SrSnHfZrO6 (R3m)

This crystal was modelled from Pb2HfZrO6 (R3m; itself made from Pb2ZrTiO6 by substitution) by replacing 50% of the Pb by Sr in an ordered pattern, then replacing Pb by Sn.

Method
Structure relaxed by PBE in the program VASP. Also run on that structure: the hybrid HSE06@PBE (GPAW). Relaxed separately: the machine-learned potential MACE-MPA-0.

Computing times, on virtual CPUs of a shared server
Method | k-points | One run
PBE (VASP) | 6×6×6 | not given
r2SCAN (GPAW) | 6×6×6 | 4.9 min on 8 CPUs
HSE06@PBE (GPAW) | 3×3×3 | 2.6 min on 4 CPUs
MACE-MPA-0 | n/a | under 1 s on 1 CPU
One run is the wall time to compute the 10-atom cell from scratch, at fixed geometry with those k-points, plus any analysis of its bands, orbitals and charges, which differs between methods.

A machine-learned potential finds that this structure, once disturbed, distorts and gains at least 8 meV per atom. The HSE06@PBE k-mesh misses a band edge, which was reached by a step of 0.40 eV along the PBE bands.

Structure
The crystal is trigonal (R3m). Its primitive cell in fractional coordinates:
a, b, c = 5.947, 5.947, 5.947 Å; α, β, γ = 59.38°, 59.38°, 59.38°
O 0.7526 0.2393 0.7526
O 0.2547 0.7213 0.2547
O 0.7526 0.7526 0.2393
O 0.2547 0.2547 0.7213
O 0.2393 0.7526 0.7526
O 0.7213 0.2547 0.2547
Zr 0.0065 0.0065 0.0065
Hf 0.514 0.514 0.514
Sr 0.7754 0.7754 0.7754
Sn 0.2968 0.2968 0.2968

Sr has 3 O at 2.63 Å; Hf has 6 O at 2.01 to 2.20 Å; Zr has 6 O at 2.09 to 2.13 Å.

Properties
Method | Band gap (eV) | Formation energy (eV/atom) | Volume per atom (Å³) | Highest TO phonon at Γ (cm⁻¹)
PBE | 3.28 | −2.917 | 14.66 | 800
HSE06@PBE | 4.55 | n/a | n/a | n/a
MACE-MPA-0 | n/a | −3.033 | 14.90 | 781

In PBE the gap is indirect; the valence edge is mainly O p and Sn s.

Stability
At 0 K, PBE finds it unstable, with imaginary vibration at the zone centre (down to 108i cm⁻¹).